Monoclinic TlAlH4 from first principles

This crystal was derived from TlAlF4 (I4/mcm) by replacing F by H, then relaxing it anew from a structure of space group C2/c.

GPAW relaxed the cell in PBE, with GPAW's PBE PAW data sets, plane waves to 550 eV, Gaussian smearing of 0.02 eV. That geometry also served for the hybrid r2SCAN0 (VASP) and r2SCAN (VASP). A copy was also relaxed with the machine-learned potential SevenNet-l3i5.

Computing times, on virtual CPUs of a shared server
Method | k-points | One run
PBE (GPAW) | 6×6×5 | 1.9 min on 2 CPUs
r2SCAN (VASP) | 6×6×5 | not given
r2SCAN0 (VASP) | 3×3×3 | not given
SevenNet-l3i5 | n/a | under 1 s on 1 CPU
One run is the wall time to compute the 12-atom cell from scratch, at fixed geometry with those k-points, plus any analysis of its bands, orbitals and charges, which differs between methods.

The r2SCAN0 k-mesh misses a band edge, which was reached by a step of 0.47 eV along the PBE bands. Spin-orbit coupling is left out of the properties listed below, though the crystal holds Tl. In PBE, the valence edge lies off the points of symmetry and was only roughly located, which at times puts the hole mass 10% or more off.

{"space_group": "C2/c (No. 15)", "abc_angstrom": [12.523, 4.817, 5.014], "angles": [90, 108.23, 90], "sites": [["H", "8f", 0.1136, 0.137, 0.3989], ["H", "8f", 0.2133, 0.4908, 0.2123], ["Al", "4d", 0.25, 0.75, 0], ["Tl", "4e", 0, 0.7358, 0.25]]}

Al has 6 H at 1.71 to 1.80 Å; Tl has 4 H at 2.38 to 2.66 Å.

Band gap (eV): PBE gives 1.15, r2SCAN0 gives 2.75, r2SCAN gives 1.52
Formation energy (eV/atom): PBE gives 0.110, SevenNet-l3i5 gives 0.119
Volume per atom (Å³): PBE gives 11.97, SevenNet-l3i5 gives 12.81
Bulk modulus (GPa): SevenNet-l3i5 gives 27
Harmonic-mean electron mass (m_e): PBE gives 0.468, r2SCAN gives 0.428
Harmonic-mean hole mass (m_e): PBE gives 0.50, r2SCAN gives 0.53

In PBE the gap is indirect; the valence edge is mainly H s and Tl s; the conduction edge is mainly Tl p.

At 0 K, PBE finds no imaginary vibration at the zone centre. In PBE it is unstable against its elements.